Hexagonal TiPt2Ga from first principles

The starting structure is a calculated one from the Alexandria database (agm002321990).

Structure relaxed by r2SCAN in the program VASP. Relaxed separately: PBEsol (VASP) and the machine-learned potential PET-OMat-S.

Computing times, on virtual CPUs of a shared AMD EPYC server
Method | k-points | One run
r2SCAN (VASP) | 9×9×4 | not given
r2SCAN (GPAW) | 9×9×4 | 8.2 min on 8 CPUs
PBEsol (VASP) | 9×9×4 | not given
TASK (VASP) | 9×9×4 | not given
PET-OMat-S | n/a | under 1 s on 1 CPU
One run is the wall time to compute the 8-atom cell from scratch, at fixed geometry with those k-points, plus any analysis of its bands, orbitals and charges, which differs between methods.

The density of states is a broadened average over interpolated bands, and can be 20% or more from the value at the Fermi level itself.

Property | Method and value
Formation energy (eV/atom) | r2SCAN gives −0.907, PBEsol gives −0.833, PET-OMat-S gives −0.812
Volume per atom (Å³) | r2SCAN gives 16.02, PBEsol gives 15.77, PET-OMat-S gives 16.42
Bulk modulus (GPa) | PBEsol gives 203, PET-OMat-S gives 179
Density of states at E_F (states/eV per atom) | r2SCAN gives 0.48, PBEsol gives 0.53
Shear modulus (GPa) | PBEsol gives 60, PET-OMat-S gives 46
Debye temperature from elasticity (K) | PBEsol gives 283, PET-OMat-S gives 251
Highest phonon at Γ (cm⁻¹) | PBEsol gives 246, PET-OMat-S gives 231

It has no band gap in r2SCAN, and the states at the Fermi level are mainly Ti d and Pt d.

At 0 K, PBEsol finds no imaginary vibration at the zone centre.

{"space_group": "P63/mmc (No. 194)", "abc_angstrom": [4.212, 4.212, 8.344], "angles": [90, 90, 120], "sites": [["Ti", "2c", 0.3333, 0.6667, 0.25], ["Ga", "2a", 0, 0, 0], ["Pt", "4f", 0.6667, 0.3333, 0.0888]]}